Ge4SnS4Te (R3m)

This crystal was derived from Pb4SnS4Te (R3m) by replacing Pb by Ge.

Method
Structure relaxed by PBEsol in the program VASP. Also run on that structure: rVV10 (Quantum ESPRESSO). Relaxed separately: the machine-learned potential MACE-MPA-0.

Computing times, on virtual CPUs of a shared Intel Xeon server
Method | k-points | One run
PBEsol (VASP) | 10×10×10 | not given
rVV10 (Quantum ESPRESSO) | 10×10×10 | 7.1 min on 8 CPUs
MACE-MPA-0 | n/a | under 1 s on 1 CPU
One run is the wall time to compute the 10-atom cell from scratch, at fixed geometry with those k-points, plus any analysis of its bands, orbitals and charges, which differs between methods.

Spin-orbit coupling is left out of the properties listed below, though the crystal holds Te. The formation energy's elemental references include the S8 molecule.

Properties
Property | Method and value
Band gap (eV) | rVV10 gives 0.23
Formation energy (eV/atom) | PBEsol gives −0.246, MACE-MPA-0 gives −0.208
Volume per atom (Å³) | PBEsol gives 21.46, MACE-MPA-0 gives 23.64
Bulk modulus (GPa) | MACE-MPA-0 gives 37

Local-orbital rev-vdW-DF2 in the program CP2K disagrees on the formation energy, giving −0.375 eV/atom.

Stability
At 0 K, MACE-MPA-0 finds no imaginary vibration in a supercell of 40 atoms.

Structure
The crystal is trigonal (R3m). Its primitive cell in extended XYZ format, in Å:
10
Lattice="-3.8955 0 0 1.9478 -3.3736 0 1.9478 1.1245 16.3301" pbc="T T T"
S 0 0 14.284
S 0 -2.249 11.254
S 1.948 -1.125 8.216
S 0 0 5.198
Sn -1.948 -1.125 3.658
Te 0 -2.249 1.325
Ge 0 -2.249 15.998
Ge 1.948 -1.125 12.99
Ge 0 0 9.961
Ge 0 -2.249 6.931

Sn has 3 S at 2.73 and 3 Te at 3.24 Å.